LaYBr3Cl3 (P-6)

This crystal was built from LaCl3 (P63/m) by replacing 50% of the La by Y in an ordered pattern, then making a 1 + 1 superlattice of Cl and Br (0001) planes.

Method
PBEsol: plane-wave DFT (VASP), gave the structure
HSE06: hybrid DFT (PySCF), at the PBEsol geometry
MACE-MPA-0: machine-learned potential, relaxed for itself

Computing times, on virtual CPUs of a shared server
Method | k-points | One run
PBEsol (VASP) | 6×4×4 | not given
r2SCAN (Quantum ESPRESSO) | 6×4×4 | 3.8 min on 6 CPUs
HSE06 (PySCF) | 3×2×2 | not given
G0W0@PBE (VASP) | 3×2×2 | not given
MACE-MPA-0 | n/a | under 1 s on 1 CPU
One run is the wall time to compute the 8-atom cell from scratch, at fixed geometry with those k-points, plus any analysis of its bands, orbitals and charges, which differs between methods.

The formation energy's elemental references include the Br2 molecule.

Structure
data_LaYBr3Cl3
_symmetry_space_group_name_H-M 'P-6'
_symmetry_Int_Tables_number 174
_cell_length_a 7.612
_cell_length_b 7.612
_cell_length_c 4.189
_cell_angle_alpha 90
_cell_angle_beta 90
_cell_angle_gamma 120
loop_
_atom_site_label
_atom_site_fract_x
_atom_site_fract_y
_atom_site_fract_z
Br1 0.0772 0.3577 0.5
Cl1 0.4153 0.3206 0
Y1 0.6667 0.3333 0.5
La1 0.3333 0.6667 0

Properties
Property | Method and value
Band gap (eV) | PBEsol gives 3.44, HSE06 gives 4.72
Formation energy (eV/atom) | PBEsol gives −2.258, MACE-MPA-0 gives −2.280
Volume per atom (Å³) | PBEsol gives 26.28, MACE-MPA-0 gives 28.21
Bulk modulus (GPa) | MACE-MPA-0 gives 26
Harmonic-mean electron mass (m_e) | PBEsol gives 1.512
Harmonic-mean hole mass (m_e) | PBEsol gives 0.90

In PBEsol the gap is direct; the valence edge is mainly Br p and Cl p; the conduction edge is mainly La f and La d. PBE in the program GPAW disagrees on the harmonic-mean electron mass, giving 2.007 m_e.

Stability
At 0 K, MACE-MPA-0 finds no imaginary vibration in a supercell of 16 atoms.